Relaxed structures: InAl3N2As2

Hydrostatic pressure was applied to InAl3N2As2. The atoms and the lattice relaxed at each pressure.

InAl3N2As2 (P3m1), relaxed in vdW-DF3-opt1 (Quantum ESPRESSO):
{"group": "P3m1", "cell": {"a": 3.656, "c": 12.164}, "sites": [["Al", "1b", "1/3", "2/3", 0.5038], ["Al", "1c", "2/3", "1/3", 0.2163], ["Al", "1c", "2/3", "1/3", 0.7914], ["As", "1b", "1/3", "2/3", 0.7038], ["As", "1c", "2/3", "1/3", 0.4184], ["In", "1b", "1/3", "2/3", 0.0001], ["N", "1b", "1/3", "2/3", 0.1798], ["N", "1c", "2/3", "1/3", 0.9463]]}

InAl3N2As2 (P3m1), relaxed in rev-vdW-DF2 (VASP):
{"group": "P3m1", "cell": {"a": 3.671, "c": 12.211}, "sites": [["Al", "1b", "1/3", "2/3", 0.5039], ["Al", "1c", "2/3", "1/3", 0.2168], ["Al", "1c", "2/3", "1/3", 0.7912], ["As", "1b", "1/3", "2/3", 0.7037], ["As", "1c", "2/3", "1/3", 0.4187], ["In", "1b", "1/3", "2/3", 0.0001], ["N", "1b", "1/3", "2/3", 0.1802], ["N", "1c", "2/3", "1/3", 0.9455]]}

InAl3N2As2 (P3m1), relaxed in HISS (our DFT code):
{"group": "P3m1", "cell": {"a": 3.64, "c": 11.989}, "sites": [["Al", "1b", "1/3", "2/3", 0.5031], ["Al", "1c", "2/3", "1/3", 0.2173], ["Al", "1c", "2/3", "1/3", 0.791], ["As", "1b", "1/3", "2/3", 0.7053], ["As", "1c", "2/3", "1/3", 0.4195], ["In", "1b", "1/3", "2/3", 0.9989], ["N", "1b", "1/3", "2/3", 0.178], ["N", "1c", "2/3", "1/3", 0.9469]]}

InAl3N2As2 (P3m1), at 5 GPa, relaxed in r2SCAN (our DFT code):
{"group": "P3m1", "cell": {"a": 3.603, "c": 11.933}, "sites": [["Al", "1b", "1/3", "2/3", 0.5035], ["Al", "1c", "2/3", "1/3", 0.2174], ["Al", "1c", "2/3", "1/3", 0.7903], ["As", "1b", "1/3", "2/3", 0.7035], ["As", "1c", "2/3", "1/3", 0.4185], ["In", "1b", "1/3", "2/3", 0.9998], ["N", "1b", "1/3", "2/3", 0.1808], ["N", "1c", "2/3", "1/3", 0.9462]]}

InAl3N2As2 (P3m1), at 5 GPa, relaxed in PBEsol (our DFT code):
{"group": "P3m1", "cell": {"a": 3.581, "c": 11.997}, "sites": [["Al", "1b", "1/3", "2/3", 0.5043], ["Al", "1c", "2/3", "1/3", 0.2154], ["Al", "1c", "2/3", "1/3", 0.7922], ["As", "1b", "1/3", "2/3", 0.7028], ["As", "1c", "2/3", "1/3", 0.4164], ["In", "1b", "1/3", "2/3", 0.0008], ["N", "1b", "1/3", "2/3", 0.1808], ["N", "1c", "2/3", "1/3", 0.9474]]}

InAl3N2As2 (P3m1), at 5 GPa, relaxed in vdW-DF3-opt1 (Quantum ESPRESSO):
{"group": "P3m1", "cell": {"a": 3.591, "c": 12.022}, "sites": [["Al", "1b", "1/3", "2/3", 0.5042], ["Al", "1c", "2/3", "1/3", 0.216], ["Al", "1c", "2/3", "1/3", "19/24"], ["As", "1b", "1/3", "2/3", 0.7028], ["As", "1c", "2/3", "1/3", 0.4169], ["In", "1b", "1/3", "2/3", 0.0007], ["N", "1b", "1/3", "2/3", 0.1808], ["N", "1c", "2/3", "1/3", 0.9469]]}

InAl3N2As2 (P3m1), at 5 GPa, relaxed in rev-vdW-DF2 (VASP):
{"group": "P3m1", "cell": {"a": 3.604, "c": 12.065}, "sites": [["Al", "1b", "1/3", "2/3", 0.5043], ["Al", "1c", "2/3", "1/3", 0.2164], ["Al", "1c", "2/3", "1/3", 0.7914], ["As", "1b", "1/3", "2/3", 0.7027], ["As", "1c", "2/3", "1/3", 0.4172], ["In", "1b", "1/3", "2/3", 0.0008], ["N", "1b", "1/3", "2/3", 0.1812], ["N", "1c", "2/3", "1/3", 0.9461]]}

InAl3N2As2 (P3m1), at 5 GPa, relaxed in HSE06 (our DFT code):
{"group": "P3m1", "cell": {"a": 3.599, "c": 11.923}, "sites": [["Al", "1b", "1/3", "2/3", 0.5035], ["Al", "1c", "2/3", "1/3", 0.2167], ["Al", "1c", "2/3", "1/3", 0.7911], ["As", "1b", "1/3", "2/3", 0.7039], ["As", "1c", "2/3", "1/3", 0.4181], ["In", "1b", "1/3", "2/3", 0.9996], ["N", "1b", "1/3", "2/3", 0.1798], ["N", "1c", "2/3", "1/3", 0.9472]]}

InAl3N2As2 (P3m1), at 5 GPa, relaxed in HISS (our DFT code):
{"group": "P3m1", "cell": {"a": 3.586, "c": 11.86}, "sites": [["Al", "1b", "1/3", "2/3", 0.5033], ["Al", "1c", "2/3", "1/3", 0.2172], ["Al", "1c", "2/3", "1/3", 0.7911], ["As", "1b", "1/3", "2/3", 0.7043], ["As", "1c", "2/3", "1/3", 0.4185], ["In", "1b", "1/3", "2/3", 0.9993], ["N", "1b", "1/3", "2/3", 0.179], ["N", "1c", "2/3", "1/3", 0.9474]]}

InAl3N2As2 (P3m1), at 10 GPa, relaxed in r2SCAN (our DFT code):
{"group": "P3m1", "cell": {"a": 3.552, "c": 11.824}, "sites": [["Al", "1b", "1/3", "2/3", 0.5039], ["Al", "1c", "2/3", "1/3", 0.2171], ["Al", "1c", "2/3", "1/3", 0.7905], ["As", "1b", "1/3", "2/3", 0.7027], ["As", "1c", "2/3", "1/3", 0.4174], ["In", "1b", "1/3", "2/3", 0.0003], ["N", "1b", "1/3", "2/3", 0.1815], ["N", "1c", "2/3", "1/3", 0.9466]]}

InAl3N2As2 (P3m1), at 10 GPa, relaxed in PBEsol (our DFT code):
{"group": "P3m1", "cell": {"a": 3.527, "c": 11.887}, "sites": [["Al", "1b", "1/3", "2/3", 0.5046], ["Al", "1c", "2/3", "1/3", 0.2152], ["Al", "1c", "2/3", "1/3", 0.7924], ["As", "1b", "1/3", "2/3", 0.7019], ["As", "1c", "2/3", "1/3", 0.4151], ["In", "1b", "1/3", "2/3", 0.0015], ["N", "1b", "1/3", "2/3", 0.1816], ["N", "1c", "2/3", "1/3", 0.9477]]}

InAl3N2As2 (P3m1), at 10 GPa, relaxed in vdW-DF3-opt1 (Quantum ESPRESSO):
{"group": "P3m1", "cell": {"a": 3.538, "c": 11.908}, "sites": [["Al", "1b", "1/3", "2/3", 0.5046], ["Al", "1c", "2/3", "1/3", 0.2157], ["Al", "1c", "2/3", "1/3", 0.7919], ["As", "1b", "1/3", "2/3", 0.702], ["As", "1c", "2/3", "1/3", 0.4157], ["In", "1b", "1/3", "2/3", 0.0013], ["N", "1b", "1/3", "2/3", 0.1816], ["N", "1c", "2/3", "1/3", 0.9472]]}

InAl3N2As2 (P3m1), at 10 GPa, relaxed in rev-vdW-DF2 (VASP):
{"group": "P3m1", "cell": {"a": 3.548, "c": 11.949}, "sites": [["Al", "1b", "1/3", "2/3", 0.5047], ["Al", "1c", "2/3", "1/3", 0.2161], ["Al", "1c", "2/3", "1/3", 0.7917], ["As", "1b", "1/3", "2/3", 0.7018], ["As", "1c", "2/3", "1/3", 0.4159], ["In", "1b", "1/3", "2/3", 0.0014], ["N", "1b", "1/3", "2/3", 0.182], ["N", "1c", "2/3", "1/3", 0.9465]]}

InAl3N2As2 (P3m1), at 10 GPa, relaxed in HSE06 (our DFT code):
{"group": "P3m1", "cell": {"a": 3.548, "c": 11.816}, "sites": [["Al", "1b", "1/3", "2/3", 0.5038], ["Al", "1c", "2/3", "1/3", 0.2164], ["Al", "1c", "2/3", "1/3", 0.7914], ["As", "1b", "1/3", "2/3", 0.7031], ["As", "1c", "2/3", "1/3", 0.417], ["In", "1b", "1/3", "2/3", 0.0002], ["N", "1b", "1/3", "2/3", 0.1806], ["N", "1c", "2/3", "1/3", 0.9476]]}

InAl3N2As2 (P3m1), at 10 GPa, relaxed in HISS (our DFT code):
{"group": "P3m1", "cell": {"a": 3.539, "c": 11.752}, "sites": [["Al", "1b", "1/3", "2/3", 0.5035], ["Al", "1c", "2/3", "1/3", 0.217], ["Al", "1c", "2/3", "1/3", 0.7912], ["As", "1b", "1/3", "2/3", 0.7035], ["As", "1c", "2/3", "1/3", 0.4176], ["In", "1b", "1/3", "2/3", 0.9997], ["N", "1b", "1/3", "2/3", 0.1797], ["N", "1c", "2/3", "1/3", 0.9477]]}

InAl3N2As2 (P3m1), at 20 GPa, relaxed in r2SCAN (our DFT code):
{"group": "P3m1", "cell": {"a": 3.466, "c": 11.66}, "sites": [["Al", "1b", "1/3", "2/3", 0.5045], ["Al", "1c", "2/3", "1/3", 0.2166], ["Al", "1c", "2/3", "1/3", 0.7911], ["As", "1b", "1/3", "2/3", 0.7012], ["As", "1c", "2/3", "1/3", 0.4154], ["In", "1b", "1/3", "2/3", 0.0015], ["N", "1b", "1/3", "2/3", 0.1828], ["N", "1c", "2/3", "1/3", 0.9469]]}

InAl3N2As2 (P3m1), at 20 GPa, relaxed in PBEsol (our DFT code):
{"group": "P3m1", "cell": {"a": 3.437, "c": 11.736}, "sites": [["Al", "1b", "1/3", "2/3", 0.5053], ["Al", "1c", "2/3", "1/3", 0.2149], ["Al", "1c", "2/3", "1/3", 0.793], ["As", "1b", "1/3", "2/3", 0.7002], ["As", "1c", "2/3", "1/3", 0.4129], ["In", "1b", "1/3", "2/3", 0.003], ["N", "1b", "1/3", "2/3", 0.1829], ["N", "1c", "2/3", "1/3", 0.9477]]}

InAl3N2As2 (P3m1), at 20 GPa, relaxed in vdW-DF3-opt1 (Quantum ESPRESSO):
{"group": "P3m1", "cell": {"a": 3.449, "c": 11.744}, "sites": [["Al", "1b", "1/3", "2/3", 0.5052], ["Al", "1c", "2/3", "1/3", 0.2152], ["Al", "1c", "2/3", "1/3", 0.7925], ["As", "1b", "1/3", "2/3", 0.7004], ["As", "1c", "2/3", "1/3", 0.4135], ["In", "1b", "1/3", "2/3", 0.0027], ["N", "1b", "1/3", "2/3", 0.1829], ["N", "1c", "2/3", "1/3", 0.9475]]}

InAl3N2As2 (P3m1), at 20 GPa, relaxed in rev-vdW-DF2 (VASP):
{"group": "P3m1", "cell": {"a": 3.456, "c": 11.785}, "sites": [["Al", "1b", "1/3", "2/3", 0.5053], ["Al", "1c", "2/3", "1/3", 0.2156], ["Al", "1c", "2/3", "1/3", 0.7924], ["As", "1b", "1/3", "2/3", 0.7002], ["As", "1c", "2/3", "1/3", 0.4136], ["In", "1b", "1/3", "2/3", 0.0029], ["N", "1b", "1/3", "2/3", 0.1832], ["N", "1c", "2/3", "1/3", 0.9468]]}

InAl3N2As2 (P3m1), at 20 GPa, relaxed in HSE06 (our DFT code):
{"group": "P3m1", "cell": {"a": 3.462, "c": 11.655}, "sites": [["Al", "1b", "1/3", "2/3", 0.5044], ["Al", "1c", "2/3", "1/3", 0.216], ["Al", "1c", "2/3", "1/3", 0.792], ["As", "1b", "1/3", "2/3", 0.7016], ["As", "1c", "2/3", "1/3", 0.415], ["In", "1b", "1/3", "2/3", 0.0013], ["N", "1b", "1/3", "2/3", 0.1818], ["N", "1c", "2/3", "1/3", 0.9479]]}

InAl3N2As2 (P3m1), at 20 GPa, relaxed in HISS (our DFT code):
{"group": "P3m1", "cell": {"a": 3.461, "c": 11.58}, "sites": [["Al", "1b", "1/3", "2/3", 0.5039], ["Al", "1c", "2/3", "1/3", 0.2167], ["Al", "1c", "2/3", "1/3", 0.7915], ["As", "1b", "1/3", "2/3", 0.7022], ["As", "1c", "2/3", "1/3", 0.4161], ["In", "1b", "1/3", "2/3", 0.0006], ["N", "1b", "1/3", "2/3", 0.1809], ["N", "1c", "2/3", "1/3", 0.9481]]}
